Crystal record: PbMgSSe (R-3m)

PbMgSSe was built from PbHgSSe (R-3m; itself made from PbS by substitution) by replacing Hg by Mg.

How was it computed?
We optimised the atoms and lattice with plane-wave r2SCAN in VASP, keeping the symmetry. For comparison we relaxed it with PBEsol (VASP) and the machine-learned potential PET-MAD-S 1.6.

Computing times, on virtual CPUs of a shared AMD EPYC server
Method | k-points | One run
r2SCAN (VASP) | 11×11×11 | 3.3 min on 12 CPUs
PBEsol (VASP) | 11×11×11 | 3 min on 4 CPUs
SCAN+rVV10 (VASP) | 11×11×11 | 8 min on 6 CPUs
PET-MAD-S 1.6 | n/a | under 1 s on 1 CPU
One run is the wall time to compute the 8-atom cell from scratch, at fixed geometry with those k-points, plus any analysis of its bands, orbitals and charges, which differs between methods.

Spin-orbit coupling is left out of the properties listed below, though the crystal holds Pb. The formation energy's elemental references include the S8 molecule.

Where are the atoms?
The crystal is trigonal (R-3m). Its primitive cell in fractional coordinates:
a, b, c = 4.005, 4.005, 13.666 Å; α, β, γ = 98.43°, 98.43°, 60°
S 0.7611 0.7611 0.2832
S 0.2389 0.2389 0.7168
Se 0.5 0.5 0.5
Se 0 0 0
Mg 0.8717 0.8717 0.6152
Mg 0.1283 0.1283 0.3848
Pb 0.3814 0.3814 0.1442
Pb 0.6186 0.6186 0.8558

Mg has 3 S at 2.69 and 3 Se at 2.78 Å; Pb has 3 S at 2.97 and 3 Se at 3.02 Å.

What is known of its stability?
At 0 K, PET-MAD-S 1.6 finds no imaginary vibration in a supercell of 32 atoms.

What does the calculation predict?
Property | r2SCAN | PBEsol | PET-MAD-S 1.6
Band gap (eV) | 0.77 | 0.42 | n/a
Formation energy (eV/atom) | −1.057 | −0.906 | −1.087
Volume per atom (Å³) | 23.38 | 22.85 | 23.43
Bulk modulus (GPa) | n/a | n/a | 60
Harmonic-mean electron mass (m_e) | 0.355 | 0.297 | n/a
Harmonic-mean hole mass (m_e) | 0.29 | 0.26 | n/a

In r2SCAN the gap is indirect; the valence edge is mainly Se p and S p; the conduction edge is mainly Pb p and S p.